Relaxed structures: Mg5Zn3O8

One point defect at a time was put into Mg5Zn3O8: O vacancy (site 2 of 8); O vacancy (site 4 of 8). The perfect cell has 32 atoms. Its lattice was held, and the atoms relaxed.

A neutral O vacancy (site 2 of 8) in Mg5Zn3O8 (Pm), 32-atom cell, relaxed in r2SCAN (VASP):
31
Lattice="5.1762 2.9912 -0.0008 5.1762 -2.9912 -0.0008 -3.4494 0 -9.7579" pbc="T T T"
Mg -0.847 1.496 -9.739
O 0.883 -1.496 -8.603
O -1.739 -0.006 -8.58
O 3.437 0.006 -8.581
O 0.891 1.496 -8.621
Mg 2.59 -1.496 -7.343
Zn -0.012 -0.023 -7.321
Zn 5.164 0.023 -7.322
Mg 2.607 1.496 -7.314
O 4.32 -1.496 -6.165
O 1.735 0.011 -6.177
O 6.911 -0.011 -6.177
O 4.296 1.496 -6.052
Zn 0.865 1.496 -4.918
Zn 3.372 -2.865 -4.788
Zn 0.923 -1.496 -4.849
Zn 3.372 -0.127 -4.788
O 0.018 0.012 -3.599
O 5.195 -0.012 -3.6
O 2.575 1.496 -3.597
Mg 4.318 1.496 -2.465
Mg 4.369 -1.496 -2.404
Mg 1.706 0.043 -2.401
Mg 6.882 -0.043 -2.402
O 3.448 -0.012 -1.251
O 8.625 0.012 -1.252
O 6.062 1.496 -1.259
O 6.045 -1.496 -1.2
Mg 2.594 -1.496 -0.004
Mg 5.175 0.007 -0.004
Mg 5.175 2.984 -0.004

A neutral O vacancy (site 2 of 8) in Mg5Zn3O8 (Pm), 32-atom cell, relaxed in PBEsol (VASP):
31
Lattice="5.1867 2.9976 0 5.1867 -2.9976 0 -3.4578 0 -9.7689" pbc="T T T"
Mg -0.849 1.499 -9.747
O 0.882 -1.499 -8.606
O -1.743 -0.005 -8.585
O 3.443 0.005 -8.585
O 0.892 1.499 -8.623
Mg 2.594 -1.499 -7.344
Zn -0.014 -0.022 -7.329
Zn 5.173 0.022 -7.329
Mg 2.614 1.499 -7.313
O 4.333 -1.499 -6.169
O 1.735 0.01 -6.174
O 6.922 -0.01 -6.174
O 4.307 1.499 -6.053
Zn 0.91 -1.499 -4.866
Zn 0.863 1.499 -4.923
Zn 3.375 -2.864 -4.79
Zn 3.375 -0.133 -4.79
O 0.021 0.011 -3.612
O 5.208 -0.011 -3.613
O 2.583 1.499 -3.612
Mg 4.328 1.499 -2.473
Mg 4.375 -1.499 -2.414
Mg 1.713 0.041 -2.411
Mg 6.899 -0.041 -2.411
O 3.457 -0.011 -1.253
O 8.643 0.011 -1.253
O 6.074 1.499 -1.261
O 6.058 -1.499 -1.202
Mg 2.599 -1.499 0
Mg 5.186 0.007 -0.003
Mg 5.186 2.99 -0.003

A neutral O vacancy (site 4 of 8) in Mg5Zn3O8 (Pm), 32-atom cell, relaxed in r2SCAN (VASP):
31
Lattice="5.1762 2.9912 -0.0008 5.1762 -2.9912 -0.0008 -3.4494 0 -9.7579" pbc="T T T"
Mg 4.286 1.496 -9.726
O 0.87 -1.496 -8.589
O -1.81 -0.01 -8.567
O 3.367 0.01 -8.567
Zn 5.293 -0.197 -7.467
Zn 0.117 0.197 -7.466
Mg 2.572 -1.496 -7.303
Mg 2.727 1.496 -7.246
O 1.767 0.017 -6.113
O 6.943 -0.017 -6.114
O 4.373 1.496 -6.116
O 4.261 -1.496 -6.046
Zn 0.865 -1.496 -4.916
Zn 6.03 -1.496 -4.876
Zn 3.482 0.017 -4.862
Zn 3.482 2.974 -4.862
O 2.565 -1.496 -3.575
O -0.009 0 -3.581
O 5.167 0 -3.582
O 2.583 1.496 -3.59
Mg 4.288 -1.496 -2.443
Mg 1.711 -0.005 -2.444
Mg 6.888 0.005 -2.445
Mg 4.299 1.496 -2.424
O 6.02 -1.496 -1.233
O 3.427 0.008 -1.183
O 8.604 -0.008 -1.184
O 5.996 1.496 -1.181
Mg 5.17 -2.949 -0.049
Mg 7.684 -1.496 -0.018
Mg 5.17 -0.042 -0.049

A neutral O vacancy (site 4 of 8) in Mg5Zn3O8 (Pm), 32-atom cell, relaxed in PBEsol (VASP):
31
Lattice="5.1867 2.9976 0 5.1867 -2.9976 0 -3.4578 0 -9.7689" pbc="T T T"
Mg 4.295 1.499 -9.733
O 0.868 -1.499 -8.591
O -1.815 -0.01 -8.572
O 3.372 0.01 -8.572
Zn 5.299 -0.192 -7.464
Zn 0.112 0.192 -7.464
Mg 2.575 -1.499 -7.307
Mg 2.729 1.499 -7.25
O 1.768 0.018 -6.114
O 6.954 -0.018 -6.114
O 4.391 1.499 -6.126
O 4.269 -1.499 -6.048
Zn 0.864 -1.499 -4.92
Zn 6.045 -1.499 -4.885
Zn 3.489 0.016 -4.865
Zn 3.489 2.982 -4.865
O 2.569 -1.499 -3.586
O -0.009 0 -3.594
O 5.178 0 -3.594
O 2.59 1.499 -3.604
Mg 4.298 -1.499 -2.45
Mg 1.715 -0.004 -2.451
Mg 6.901 0.004 -2.451
Mg 4.308 1.499 -2.431
O 6.032 -1.499 -1.236
O 3.434 0.008 -1.187
O 8.621 -0.008 -1.187
O 6.009 1.499 -1.184
Mg 5.178 -2.958 -0.046
Mg 7.703 -1.499 -0.012
Mg 5.178 -0.04 -0.046
